Relaxed structures: TbInS2

In TbInS2, a fraction x of the Tb atoms was replaced by Gd. Every composition used one cell of 12 atoms with 3 of these sites, and the atoms and the lattice relaxed.

TbInS2 (C2/m), spin-polarized, relaxed in PBEsol (VASP):
{"group": "C2/m", "cell": {"a": 6.796, "b": 3.925, "c": 7.688, "beta": 107.13}, "sites": [["In", "2a", 0, 0, 0], ["S", "4i", 0.2354, 0, 0.7062], ["Tb", "2d", 0, 0.5, 0.5]]}
